Relaxed structures: TiVO4

Shear strain was applied to TiVO4 between [001] and [100]. The strain is the decrease of the right angle between them, in hundredths of a radian. Indices refer to the conventional cell of the ordered crystal (Pmn21). Only the atoms relaxed in the strained cells.

TiVO4 (Pmn21), +2.25% shear strain between [001] and [100], spin-polarized, relaxed in PBEsol (Quantum ESPRESSO):
{"group": "Pc", "cell": {"a": 3.723, "b": 5.902, "c": 9.467, "beta": 111.87}, "sites": [["O", "2a", 0.2333, 0.0021, 0.2335], ["O", "2a", 0.2584, 0.4913, 0.7601], ["O", "2a", 0.5832, 0.28, 0.5854], ["O", "2a", 0.9227, 0.2221, 0.4199], ["Ti", "2a", 0.3691, 0.252, 0.3643], ["V", "2a", 0.1332, 0.2488, 0.6367]]}

TiVO4 (Pmn21), +4.5% shear strain between [001] and [100], spin-polarized, relaxed in PBEsol (Quantum ESPRESSO):
{"group": "Pc", "cell": {"a": 3.724, "b": 5.902, "c": 9.391, "beta": 110.76}, "sites": [["O", "2a", 0.2332, 0.0018, 0.2335], ["O", "2a", 0.2568, 0.4917, 0.7601], ["O", "2a", 0.581, 0.2805, 0.5853], ["O", "2a", 0.9255, 0.2216, 0.42], ["Ti", "2a", 0.3737, 0.2518, 0.3642], ["V", "2a", 0.1298, 0.249, 0.6368]]}

TiVO4 (Pmn21), +6.75% shear strain between [001] and [100], spin-polarized, relaxed in PBEsol (Quantum ESPRESSO):
{"group": "Pc", "cell": {"a": 3.725, "b": 5.902, "c": 9.315, "beta": 109.65}, "sites": [["O", "2a", 0.2331, 0.0012, 0.2335], ["O", "2a", 0.2552, 0.4923, 0.7602], ["O", "2a", 0.5786, 0.2814, 0.5852], ["O", "2a", 0.9284, 0.2207, 0.4201], ["Ti", "2a", 0.3782, 0.2515, 0.3641], ["V", "2a", 0.1265, 0.2494, 0.6369]]}
